Relaxed structures: VPtS2Se2

A uniaxial stress strained VPtS2Se2 along [001]. Positive strain is tensile. Indices refer to the conventional cell of the ordered crystal (C2/m). The atoms and the rest of the lattice relaxed, so that the only stress is the imposed one.

VPtS2Se2 (C2/m), spin-polarized, unstable to distortion according to a learned potential, relaxed in PBE+D3(BJ):
{"group": "C2/m", "cell": {"a": 12.029, "b": 3.472, "c": 6.127, "beta": 118.23}, "sites": [["Pt", "2a", 0, 0, 0], ["S", "4i", 0.1194, 0.5, 0.2819], ["Se", "4i", 0.1399, 0, 0.7919], ["V", "2d", 0, 0.5, 0.5]]}

VPtS2Se2 (C2/m), +1% uniaxial strain along [001], spin-polarized, relaxed in PBE+D3(BJ):
{"group": "C2/m", "cell": {"a": 11.978, "b": 3.463, "c": 6.188, "beta": 118.31}, "sites": [["Pt", "2a", 0, 0, 0], ["S", "4i", 0.1192, 0.5, 0.2817], ["Se", "4i", 0.1399, 0, 0.7921], ["V", "2d", 0, 0.5, 0.5]]}

VPtS2Se2 (C2/m), +2% uniaxial strain along [001], spin-polarized, relaxed in PBE+D3(BJ):
{"group": "C2/m", "cell": {"a": 11.931, "b": 3.452, "c": 6.249, "beta": 118.39}, "sites": [["Pt", "2a", 0, 0, 0], ["S", "4i", 0.119, 0.5, 0.2815], ["Se", "4i", 0.1399, 0, 0.7922], ["V", "2d", 0, 0.5, 0.5]]}

VPtS2Se2 (C2/m), +3% uniaxial strain along [001], spin-polarized, relaxed in PBE+D3(BJ):
{"group": "C2/m", "cell": {"a": 11.891, "b": 3.443, "c": 6.31, "beta": 118.5}, "sites": [["Pt", "2a", 0, 0, 0], ["S", "4i", 0.1188, 0.5, 0.2813], ["Se", "4i", 0.1398, 0, 0.7925], ["V", "2d", 0, 0.5, 0.5]]}

VPtS2Se2 (C2/m), +3% uniaxial strain along [001], other dimensions held, spin-polarized, relaxed in PBE+D3(BJ):
{"group": "C2/m", "cell": {"a": 12.111, "b": 3.472, "c": 6.31, "beta": 118.94}, "sites": [["Pt", "2a", 0, 0, 0], ["S", "4i", 0.117, 0.5, 0.2817], ["Se", "4i", 0.1376, 0, 0.7941], ["V", "2d", 0, 0.5, 0.5]]}
